Relaxed structures: CsPbBr3

In CsPbBr3, a fraction x of the Pb atoms was replaced by Ge. Every composition used one cell of 10 atoms with 2 of these sites, and the atoms and the lattice relaxed.

CsGeBr3 (I4/mcm), unstable to distortion according to a learned potential, relaxed in PBE (VASP):
{"group": "I4/mcm", "cell": {"a": 7.93, "c": 11.215}, "sites": [["Br", "4a", 0, 0, 0.25], ["Br", "8h", 0.2485, 0.2515, 0.5], ["Cs", "4b", 0, 0.5, 0.25], ["Ge", "4c", 0, 0, 0]]}
